LuNiCuAs (I41/amd)

The starting structure is that of TiCu2P (I41/amd), with the Cu on one of its sites replaced by Ni, Ti replaced by Lu, and P replaced by As.

VASP relaxed the atoms and the lattice in PBE, with PBE PAW potentials (Ni_pv, Cu, As, Lu_3), a 520 eV cutoff, Gaussian smearing of 0.1 eV and 7×7×7 k-points along the computed cell's own vectors. The spins are collinear and spin–orbit coupling is left out, so no moment has an orbital part. An atom's moment is the part within a sphere round it, so the atoms' moments needn't add up to the cell's.

Computing times, on virtual CPUs of a shared server
Method | k-points | Work | Runs | Total CPU time
PBE (VASP) | 7×7×7 | 1 cell of 16 atoms, relaxed | 7 | 10 h
A total includes any relaxation, mostly from another method's geometry, and further runs for band edges, spin states, other properties or references, whose cells and meshes can differ.

The PBE formation energy is against the pure elements, each relaxed by the same method, and has no fitted corrections. In a test on known compounds, such values lay typically 0.05 eV per atom from measured enthalpies, and over 0.18 in one case of ten. It doesn't show whether the crystal is stable against other compounds.

Property | Method and value
Net spin moment of the 16-atom cell | PBE gives 0.01 μB
Formation energy | PBE gives −0.584 eV/atom
Volume | PBE gives 15.99 Å³ per atom

In PBE the state given has no atom with a moment of 0.1 μB or more, and no gap or one of under 0.1 eV. Its spins started with sizes of 1.5 μB on Ni. The crystal was first relaxed from a start with parallel spins, and two other patterns of signs were then tried at that geometry. Both ended with much the same moments as the first. An order that wasn't tried may lie lower. The relaxation kept the symmetry of the atoms and their starting spins. Any distortions of under 0.02 Å were then averaged out.

The crystal is tetragonal, I41/amd (No. 141, origin choice 1), with a = 3.898 Å, c = 33.675 Å. These and the sites are of the conventional cell, and the computed one has 16 atoms.

Element | Site | Position | Spin moment in PBE (μB)
Ni | 8e | 0, 0, 0.4019 | 0.00
Cu | 8e | 0, 0, 0.1021 | 0.00
As | 8e | 0, 0, 0.1990 | 0.00
Lu | 8e | 0, 0, 0.2858 | 0.00